Relaxed structures: AlB4P5

In AlB4P5, every Al atom was replaced by Ga or In. Each began in the structure of AlB4P5, and the atoms and the lattice relaxed within its symmetry.

AlB4P5 (R3m), relaxed in r2SCAN+SOC (our DFT code):
{"group": "R3m", "cell": {"a": 3.318, "c": 41.697}, "sites": [["Al", "3a", 0, 0, 0.3991], ["B", "3a", 0, 0, 0.2018], ["B", "3a", 0, 0, 0.5976], ["B", "3a", 0, 0, 0.8062], ["B", "3a", 0, 0, 0.9933], ["P", "3a", 0, 0, 0.1546], ["P", "3a", 0, 0, 0.342], ["P", "3a", 0, 0, 0.5504], ["P", "3a", 0, 0, 0.759], ["P", "3a", 0, 0, 0.9461]]}

AlB4P5 (R3m), relaxed in LDA (CP2K):
{"group": "R3m", "cell": {"a": 3.263, "c": 41.472}, "sites": [["Al", "3a", 0, 0, 0.3984], ["B", "3a", 0, 0, 0.2019], ["B", "3a", 0, 0, 0.5975], ["B", "3a", 0, 0, 0.8066], ["B", "3a", 0, 0, 0.993], ["P", "3a", 0, 0, 0.1549], ["P", "3a", 0, 0, 0.3416], ["P", "3a", 0, 0, 0.5505], ["P", "3a", 0, 0, 0.7596], ["P", "3a", 0, 0, 0.946]]}

GaB4P5 (R3m), relaxed in TM (VASP):
{"group": "R3m", "cell": {"a": 3.281, "c": 41.426}, "sites": [["B", "3a", 0, 0, 0.0065], ["B", "3a", 0, 0, 0.1937], ["B", "3a", 0, 0, 0.4022], ["B", "3a", 0, 0, 0.7979], ["Ga", "3a", 0, 0, 0.6022], ["P", "3a", 0, 0, 0.0537], ["P", "3a", 0, 0, 0.2409], ["P", "3a", 0, 0, 0.4494], ["P", "3a", 0, 0, 0.6581], ["P", "3a", 0, 0, 0.8452]]}

GaB4P5 (R3m), relaxed in HISS (our DFT code):
{"group": "R3m", "cell": {"a": 3.305, "c": 41.181}, "sites": [["B", "3a", 0, 0, 0.006], ["B", "3a", 0, 0, 0.1943], ["B", "3a", 0, 0, 0.4022], ["B", "3a", 0, 0, 0.7983], ["Ga", "3a", 0, 0, 0.6011], ["P", "3a", 0, 0, 0.0535], ["P", "3a", 0, 0, 0.2417], ["P", "3a", 0, 0, 0.4497], ["P", "3a", 0, 0, 0.6574], ["P", "3a", 0, 0, 0.8458]]}

GaB4P5 (R3m), relaxed in LDA (CP2K):
{"group": "R3m", "cell": {"a": 3.275, "c": 41.158}, "sites": [["B", "3a", 0, 0, 0.0063], ["B", "3a", 0, 0, 0.194], ["B", "3a", 0, 0, 0.4022], ["B", "3a", 0, 0, 0.7981], ["Ga", "3a", 0, 0, 0.6018], ["P", "3a", 0, 0, 0.0537], ["P", "3a", 0, 0, 0.2411], ["P", "3a", 0, 0, 0.4495], ["P", "3a", 0, 0, 0.6579], ["P", "3a", 0, 0, 0.8454]]}

InB4P5 (R3m), unstable to distortion according to a learned potential, relaxed in TM (VASP):
{"group": "R3m", "cell": {"a": 3.151, "c": 47.336}, "sites": [["B", "3a", 0, 0, 0.2057], ["B", "3a", 0, 0, 0.5941], ["B", "3a", 0, 0, 0.817], ["B", "3a", 0, 0, 0.9827], ["In", "3a", 0, 0, 0.3861], ["P", "3a", 0, 0, 0.1644], ["P", "3a", 0, 0, 0.3298], ["P", "3a", 0, 0, 0.5529], ["P", "3a", 0, 0, 0.7761], ["P", "3a", 0, 0, 0.9413]]}

InB4P5 (R3m), unstable to distortion according to a learned potential, relaxed in HISS (our DFT code):
{"group": "R3m", "cell": {"a": 3.149, "c": 48.207}, "sites": [["B", "3a", 0, 0, 0.0186], ["B", "3a", 0, 0, 0.1814], ["B", "3a", 0, 0, 0.4061], ["B", "3a", 0, 0, 0.7936], ["In", "3a", 0, 0, 0.6174], ["P", "3a", 0, 0, 0.0592], ["P", "3a", 0, 0, 0.2213], ["P", "3a", 0, 0, 0.4466], ["P", "3a", 0, 0, 0.6718], ["P", "3a", 0, 0, 0.8341]]}

InB4P5 (R3m), unstable to distortion according to a learned potential, relaxed in LDA (CP2K):
{"group": "R3m", "cell": {"a": 3.133, "c": 48.075}, "sites": [["B", "3a", 0, 0, 0.2063], ["B", "3a", 0, 0, 0.5938], ["B", "3a", 0, 0, 0.8186], ["B", "3a", 0, 0, 0.9813], ["In", "3a", 0, 0, 0.383], ["P", "3a", 0, 0, 0.1659], ["P", "3a", 0, 0, 0.3282], ["P", "3a", 0, 0, 0.5533], ["P", "3a", 0, 0, 0.7787], ["P", "3a", 0, 0, 0.9408]]}
